Relaxed structures: Sr2RhNi3Sb4

One point defect at a time was put into Sr2RhNi3Sb4: Ni vacancy (4-fold site); Ni vacancy (5-fold site). The perfect cell has 30 atoms. Its lattice was held, and the atoms relaxed.

Sr2RhNi3Sb4 (P-4m2), relaxed in r2SCAN:
{"group": "P-4m2", "cell": {"a": 4.531, "c": 10.237}, "sites": [["Ni", "1a", 0, 0, 0], ["Ni", "2g", 0, 0.5, 0.3796], ["Rh", "1b", 0.5, 0.5, 0], ["Sb", "1c", 0.5, 0.5, 0.5], ["Sb", "1d", 0, 0, 0.5], ["Sb", "2g", 0, 0.5, 0.1282], ["Sr", "2g", 0, 0.5, 0.7544]]}

Sr2RhNi3Sb4 (P-4m2), relaxed in PBEsol:
{"group": "P-4m2", "cell": {"a": 4.489, "c": 10.163}, "sites": [["Ni", "1a", 0, 0, 0], ["Ni", "2g", 0, 0.5, 0.3784], ["Rh", "1b", 0.5, 0.5, 0], ["Sb", "1c", 0.5, 0.5, 0.5], ["Sb", "1d", 0, 0, 0.5], ["Sb", "2g", 0, 0.5, 0.1293], ["Sr", "2g", 0, 0.5, 0.7545]]}

A neutral Ni vacancy (4-fold site) in Sr2RhNi3Sb4 (P-4m2), 30-atom cell, relaxed in r2SCAN:
{"group": "C222", "cell": {"a": 6.408, "b": 19.224, "c": 10.237}, "sites": [["Ni", "4g", 0, 0.3271, 0], ["Ni", "4k", 0.25, 0.25, 0.3838], ["Ni", "8l", 0.2499, 0.0827, 0.6239], ["Rh", "2b", 0, 0.5, 0], ["Rh", "4g", 0, 0.17, 0], ["Sb", "2c", 0, 0.5, 0.5], ["Sb", "2d", 0, 0, 0.5], ["Sb", "4h", 0, 0.1657, 0.5], ["Sb", "4h", 0, 0.3344, 0.5], ["Sb", "4k", 0.25, 0.25, 0.1346], ["Sb", "8l", 0.2409, 0.412, 0.8763], ["Sr", "4k", 0.25, 0.25, 0.7504], ["Sr", "8l", 0.2451, 0.0819, 0.2401]]}

A neutral Ni vacancy (4-fold site) in Sr2RhNi3Sb4 (P-4m2), 30-atom cell, relaxed in PBEsol:
{"group": "C222", "cell": {"a": 6.348, "b": 19.044, "c": 10.163}, "sites": [["Ni", "4g", 0, 0.3275, 0], ["Ni", "4k", 0.25, 0.25, 0.3831], ["Ni", "8l", 0.2496, 0.0826, 0.6256], ["Rh", "2b", 0, 0.5, 0], ["Rh", "4g", 0, 0.1706, 0], ["Sb", "2c", 0, 0.5, 0.5], ["Sb", "2d", 0, 0, 0.5], ["Sb", "4h", 0, 0.1656, 0.5], ["Sb", "4h", 0, 0.3345, 0.5], ["Sb", "4k", 0.25, 0.25, 0.136], ["Sb", "8l", 0.2433, 0.4125, 0.8762], ["Sr", "4k", 0.25, 0.25, 0.7505], ["Sr", "8l", 0.2468, 0.0821, 0.2407]]}

A neutral Ni vacancy (5-fold site) in Sr2RhNi3Sb4 (P-4m2), 30-atom cell, relaxed in r2SCAN:
29
Lattice="-4.5311 -4.5311 0 -9.0622 4.5311 0 0 0 -10.2366" pbc="T T T"
Ni -4.565 -4.44 -10.222
Rh -2.363 -2.227 -10.219
Ni -9.028 -0.091 -10.222
Rh -6.699 2.227 -10.219
Sb -11.328 0 -8.964
Sb -6.787 -0.019 -8.912
Sb -2.275 0.019 -8.912
Sr -4.533 -2.262 -7.728
Sr -9.062 2.266 -7.74
Sr -4.529 2.262 -7.728
Ni -11.328 0 -6.396
Ni -6.794 -0.007 -6.34
Ni -2.268 0.007 -6.34
Sb -4.511 -4.502 -5.128
Sb -6.797 -2.266 -5.126
Sb -2.295 -2.283 -5.131
Sb -9.083 -0.029 -5.128
Sb -4.531 0 -5.129
Sb -6.767 2.283 -5.131
Ni -4.543 -2.251 -3.899
Ni -4.519 2.251 -3.899
Sr -11.328 0 -2.5
Sr -6.832 0.031 -2.539
Sr -2.23 -0.031 -2.539
Sb -4.576 -2.226 -1.353
Sb -4.486 2.226 -1.353
Sb -9.062 2.266 -1.101
Rh -6.797 -2.266 -0.005
Ni -4.531 0 -0.007

A neutral Ni vacancy (5-fold site) in Sr2RhNi3Sb4 (P-4m2), 30-atom cell, relaxed in PBEsol:
29
Lattice="-4.4886 -4.4886 0 -8.9773 4.4887 0 0 0 -10.163" pbc="T T T"
Ni -4.506 -4.431 -10.159
Rh -6.733 -2.244 -10.16
Rh -2.304 -2.226 -10.158
Ni -8.959 -0.057 -10.159
Ni -4.489 0 -10.161
Rh -6.673 2.226 -10.158
Sb -11.222 0 -8.875
Sb -6.729 -0.007 -8.84
Sb -2.248 0.007 -8.84
Sr -4.49 -2.242 -7.669
Sr -8.977 2.244 -7.696
Sr -4.487 2.243 -7.669
Ni -11.222 0 -6.347
Ni -6.738 0.001 -6.306
Ni -2.239 -0.001 -6.306
Sb -6.733 -2.244 -5.09
Sb -13.447 0.007 -5.076
Sb -8.996 -0.006 -5.076
Sb -4.489 0 -5.093
Sb -11.232 2.228 -5.082
Sb -6.723 2.261 -5.082
Ni -4.493 -2.238 -3.855
Ni -4.484 2.238 -3.855
Sr -11.222 0 -2.481
Sr -6.751 0.014 -2.514
Sr -2.226 -0.014 -2.514
Sb -4.521 -2.215 -1.338
Sb -4.456 2.215 -1.338
Sb -8.977 2.244 -1.189
